La3NdS4F4 (I4mm)

This crystal was built from NdSF (P4/nmm) by replacing 75% of the Nd by La in an ordered pattern.

We optimised the atoms and lattice with plane-wave PBEsol in VASP, keeping the symmetry. We then ran the hybrid HSE06 (VASP) on the result. For comparison we relaxed it with the machine-learned potential SevenNet-0.

Computing times, on virtual CPUs of a shared Intel Xeon server
Method | k-points | One run
PBEsol (VASP) | 5×5×5 | 6.4 min on 16 CPUs
HSE06 (VASP) | 3×3×3 | 18 min on 16 CPUs
HSE12s (VASP) | 3×3×3 | 17 min on 16 CPUs
SevenNet-0 | n/a | under 1 s on 1 CPU
One run is the wall time to compute the 12-atom cell from scratch, at fixed geometry with those k-points, plus any analysis of its bands, orbitals and charges, which differs between methods.

The formation energy's elemental references include the S8 molecule. PBEsol: Without U the 4f levels lie too near the Fermi level. HSE06: An open 4f shell can settle in one of several states. The spins were started parallel, and another order may lie lower.

The crystal is tetragonal (I4mm). Its primitive cell in POSCAR format:
La3NdS4F4
1.0
-3.9754 3.9754 0
-3.9754 -3.9754 0
3.9754 0 6.8796
F S La Nd
4 4 3 1
Direct
0.0014 0.9982 0.9995
0.4982 0.5014 0.9995
0.0014 0.5014 0.9995
0.4982 0.9982 0.9995
0.0757 0.0757 0.6514
0.5757 0.5757 0.6514
0.4259 0.9259 0.3518
0.9276 0.4276 0.3551
0.8642 0.8642 0.2283
0.3642 0.3642 0.2283
0.6354 0.1354 0.7708
0.1323 0.6323 0.7646

Property | Method and value
Band gap (eV) | PBEsol gives 0.52, HSE06 gives 2.26
Formation energy (eV/atom) | PBEsol gives −3.119, SevenNet-0 gives −3.078
Spin moment per atom (μB) | PBEsol gives 0.25, HSE06 gives 0.25
Volume per atom (Å³) | PBEsol gives 18.12, SevenNet-0 gives 18.97
Bulk modulus (GPa) | SevenNet-0 gives 88

In PBEsol the valence edge is mainly Nd f; the conduction edge is mainly Nd f.

At 0 K, SevenNet-0 finds no imaginary vibration in a supercell of 48 atoms.